Relaxed structures: InAl3As4

In InAl3As4, every As atom was replaced by N, P or Sb. Each began in the structure of InAl3As4, and the atoms and the lattice relaxed within its symmetry.

InAl3As4 (Amm2), relaxed in r2SCAN (our DFT code):
{"group": "Amm2", "cell": {"a": 4.087, "b": 8.18, "c": 11.565}, "sites": [["Al", "2a", 0, 0, 0.9999], ["Al", "4e", 0.5, 0.2494, 0.7499], ["As", "2b", 0.5, 0, 0.3639], ["As", "2b", 0.5, 0, 0.875], ["As", "4d", 0, 0.2395, 0.1303], ["In", "2a", 0, 0, 0.5008]]}

InAl3As4 (Amm2), relaxed in vdW-DF-cx (VASP):
{"group": "Amm2", "cell": {"a": 4.098, "b": 8.2, "c": 11.587}, "sites": [["Al", "2a", 0, 0, 0.9997], ["Al", "4e", 0.5, 0.249, 0.7499], ["As", "2b", 0.5, 0, 0.364], ["As", "2b", 0.5, 0, 0.8751], ["As", "4d", 0, 0.2395, 0.1303], ["In", "2a", 0, 0, 0.5009]]}

InAl3As4 (Amm2), relaxed in BEEF-vdW (VASP):
{"group": "Amm2", "cell": {"a": 4.142, "b": 8.291, "c": 11.724}, "sites": [["Al", "2a", 0, 0, 0.9999], ["Al", "4e", 0.5, 0.2495, 0.7499], ["As", "2b", 0.5, 0, 0.3633], ["As", "2b", 0.5, 0, 0.875], ["As", "4d", 0, 0.2388, 0.1306], ["In", "2a", 0, 0, 0.5008]]}

InAl3As4 (Amm2), relaxed in LDA (CP2K):
{"group": "Amm2", "cell": {"a": 4.054, "b": 8.109, "c": 11.457}, "sites": [["Al", "2a", 0, 0, 0.9998], ["Al", "4e", 0.5, 0.249, 0.7499], ["As", "2b", 0.5, 0, 0.3638], ["As", "2b", 0.5, 0, 0.8751], ["As", "4d", 0, 0.2393, 0.1304], ["In", "2a", 0, 0, 0.5008]]}

InAl3N4 (Amm2), relaxed in r2SCAN (our DFT code):
{"group": "Amm2", "cell": {"a": 3.193, "b": 6.421, "c": 9.078}, "sites": [["Al", "2a", 0, 0, 0.0017], ["Al", "4e", 0.5, 0.248, 0.2496], ["In", "2a", 0, 0, 0.5011], ["N", "2b", 0.5, 0, 0.354], ["N", "2b", 0.5, 0, 0.8747], ["N", "4d", 0, 0.2311, 0.1346]]}

InAl3N4 (Amm2), relaxed in PBEsol (our DFT code):
{"group": "Amm2", "cell": {"a": 3.197, "b": 6.424, "c": 9.072}, "sites": [["Al", "2a", 0, 0, 0.0014], ["Al", "4e", 0.5, 0.2487, 0.2497], ["In", "2a", 0, 0, 0.5011], ["N", "2b", 0.5, 0, 0.3543], ["N", "2b", 0.5, 0, 0.8747], ["N", "4d", 0, 0.2313, 0.1345]]}

InAl3N4 (Amm2), relaxed in BEEF-vdW (VASP):
{"group": "Amm2", "cell": {"a": 3.222, "b": 6.481, "c": 9.162}, "sites": [["Al", "2a", 0, 0, 0.0016], ["Al", "4e", 0.5, 0.2481, 0.2496], ["In", "2a", 0, 0, 0.5012], ["N", "2b", 0.5, 0, 0.3533], ["N", "2b", 0.5, 0, 0.8747], ["N", "4d", 0, 0.2304, 0.135]]}

InAl3N4 (Amm2), relaxed in LDA (CP2K):
{"group": "Amm2", "cell": {"a": 3.172, "b": 6.375, "c": 9.002}, "sites": [["Al", "2a", 0, 0, 0.0015], ["Al", "4e", 0.5, 0.2485, 0.2496], ["In", "2a", 0, 0, 0.5013], ["N", "2b", 0.5, 0, 0.3536], ["N", "2b", 0.5, 0, 0.8747], ["N", "4d", 0, 0.2308, 0.1348]]}

InAl3P4 (Amm2), relaxed in r2SCAN (our DFT code):
{"group": "Amm2", "cell": {"a": 3.946, "b": 7.898, "c": 11.165}, "sites": [["Al", "2a", 0, 0, 0], ["Al", "4e", 0.5, 0.2495, 0.7499], ["In", "2a", 0, 0, 0.5007], ["P", "2b", 0.5, 0, 0.3634], ["P", "2b", 0.5, 0, 0.875], ["P", "4d", 0, 0.2391, 0.1305]]}

InAl3P4 (Amm2), relaxed in BEEF-vdW (VASP):
{"group": "Amm2", "cell": {"a": 3.97, "b": 7.947, "c": 11.238}, "sites": [["Al", "2a", 0, 0, 0], ["Al", "4e", 0.5, 0.2495, 0.7498], ["In", "2a", 0, 0, 0.5008], ["P", "2b", 0.5, 0, 0.3626], ["P", "2b", 0.5, 0, 0.875], ["P", "4d", 0, 0.2383, 0.1309]]}

InAl3Sb4 (Amm2), relaxed in r2SCAN (our DFT code):
{"group": "Amm2", "cell": {"a": 4.432, "b": 8.868, "c": 12.536}, "sites": [["Al", "2a", 0, 0, 0.9998], ["Al", "4e", 0.5, 0.2493, 0.7499], ["In", "2a", 0, 0, 0.5007], ["Sb", "2b", 0.5, 0, 0.3662], ["Sb", "2b", 0.5, 0, 0.8751], ["Sb", "4d", 0, 0.2415, 0.1292]]}

InAl3Sb4 (Amm2), relaxed in vdW-DF-cx (VASP):
{"group": "Amm2", "cell": {"a": 4.434, "b": 8.869, "c": 12.531}, "sites": [["Al", "2a", 0, 0, 0.9996], ["Al", "4e", 0.5, 0.249, 0.7499], ["In", "2a", 0, 0, 0.5008], ["Sb", "2b", 0.5, 0, 0.3665], ["Sb", "2b", 0.5, 0, 0.8751], ["Sb", "4d", 0, 0.2416, 0.1291]]}

InAl3Sb4 (Amm2), relaxed in BEEF-vdW (VASP):
{"group": "Amm2", "cell": {"a": 4.492, "b": 8.989, "c": 12.709}, "sites": [["Al", "2a", 0, 0, 0.9999], ["Al", "4e", 0.5, 0.2493, 0.7499], ["In", "2a", 0, 0, 0.5006], ["Sb", "2b", 0.5, 0, 0.3655], ["Sb", "2b", 0.5, 0, 0.8752], ["Sb", "4d", 0, 0.241, 0.1295]]}

InAl3Sb4 (Amm2), relaxed in LDA (CP2K):
{"group": "Amm2", "cell": {"a": 4.377, "b": 8.755, "c": 12.371}, "sites": [["Al", "2a", 0, 0, 0.9998], ["Al", "4e", 0.5, 0.249, 0.7499], ["In", "2a", 0, 0, 0.5006], ["Sb", "2b", 0.5, 0, 0.3661], ["Sb", "2b", 0.5, 0, 0.8752], ["Sb", "4d", 0, 0.2416, 0.1292]]}

InAl3P4 (Amm2), held on the lattice of InAl3As4, relaxed in r2SCAN (our DFT code):
{"group": "Amm2", "cell": {"a": 4.087, "b": 8.18, "c": 11.565}, "sites": [["Al", "2a", 0, 0, 0.0006], ["Al", "4e", 0.5, 0.249, 0.2498], ["In", "2a", 0, 0, 0.5002], ["P", "2b", 0.5, 0, 0.3641], ["P", "2b", 0.5, 0, 0.875], ["P", "4d", 0, 0.2397, 0.1302]]}

InAl3P4 (Amm2), held on the lattice of InAl3As4, relaxed in PBEsol (our DFT code):
{"group": "Amm2", "cell": {"a": 4.084, "b": 8.169, "c": 11.541}, "sites": [["Al", "2a", 0, 0, 0.0005], ["Al", "4e", 0.5, 0.2493, 0.2498], ["In", "2a", 0, 0, 0.5002], ["P", "2b", 0.5, 0, 0.3644], ["P", "2b", 0.5, 0, 0.875], ["P", "4d", 0, 0.24, 0.1301]]}

InAl3P4 (Amm2), held on the lattice of InAl3As4, relaxed in BEEF-vdW (VASP):
{"group": "Amm2", "cell": {"a": 4.142, "b": 8.291, "c": 11.725}, "sites": [["Al", "2a", 0, 0, 0.0008], ["Al", "4e", 0.5, 0.2485, 0.2498], ["In", "2a", 0, 0, 0.5001], ["P", "2b", 0.5, 0, 0.3633], ["P", "2b", 0.5, 0, 0.8749], ["P", "4d", 0, 0.2388, 0.1307]]}

InAl3P4 (Amm2), held on the lattice of InAl3As4, relaxed in LDA (CP2K):
{"group": "Amm2", "cell": {"a": 4.054, "b": 8.109, "c": 11.457}, "sites": [["Al", "2a", 0, 0, 0.0004], ["Al", "4e", 0.5, 0.2494, 0.2498], ["In", "2a", 0, 0, 0.5003], ["P", "2b", 0.5, 0, 0.3642], ["P", "2b", 0.5, 0, 0.875], ["P", "4d", 0, 0.2398, 0.1302]]}
